Tetragonal NiAg8 from first principles

The starting structure is a calculated one from the Open Quantum Materials Database.

Our DFT code relaxed the cell in r2SCAN, with our DFT code's soft PAW datasets, plane waves to 500 eV, Gaussian smearing of 0.1 eV. That geometry also served for the hybrid HSE06 (our DFT code). A copy was also relaxed with PBEsol (our DFT code) and the machine-learned potential PET-OMat-S.

Computing times, on virtual CPUs of a shared AMD EPYC server
Method | k-points | One run
r2SCAN (our DFT code) | 8×8×8 | 69 s on 1 CPU
r2SCAN (VASP) | 8×8×8 | not given
PBEsol (our DFT code) | 8×8×8 | 56 s on 1 CPU
r2SCAN (our DFT code, second run) | 8×8×8 | 42 s on 1 CPU
HSE06 (our DFT code) | 8×8×8 | 42 s on 16 CPUs
PET-OMat-S | n/a | under 1 s on 1 CPU
One run is the wall time to compute the 9-atom cell from scratch, at fixed geometry with those k-points, plus any analysis of its bands, orbitals and charges, which differs between methods.

The properties listed below are for a state with no moment on Ni. HSE06 tends to make a metal's bands too wide and its moments too large, so a GGA is often nearer to measurement. The density of states is a broadened average over interpolated bands, and can be 20% or more from the value at the Fermi level itself.

data_NiAg8
_symmetry_space_group_name_H-M 'I4/mmm'
_symmetry_Int_Tables_number 139
_cell_length_a 8.612
_cell_length_b 8.612
_cell_length_c 4
_cell_angle_alpha 90
_cell_angle_beta 90
_cell_angle_gamma 90
loop_
_atom_site_label
_atom_site_fract_x
_atom_site_fract_y
_atom_site_fract_z
Ni1 0 0 0
Ag1 0.3382 0.3382 0
Ag2 0 0.3284 0

At 0 K, PBEsol finds no imaginary vibration at the zone centre. In r2SCAN it is unstable against its elements.

Property | r2SCAN | HSE06 | PBEsol | PET-OMat-S
Formation energy (eV/atom) | 0.095 | n/a | 0.079 | 0.074
Volume per atom (Å³) | 16.48 | n/a | 15.94 | 16.99
Bulk modulus (GPa) | n/a | n/a | 127 | 96
Density of states at E_F (states/eV per atom) | 0.32 | 0.25 | 0.33 | n/a
Shear modulus (GPa) | n/a | n/a | 39 | 24
Debye temperature from elasticity (K) | n/a | n/a | 254 | 204
Highest phonon at Γ (cm⁻¹) | n/a | n/a | 176 | 158

It has no band gap in r2SCAN. It has none in HSE06 either.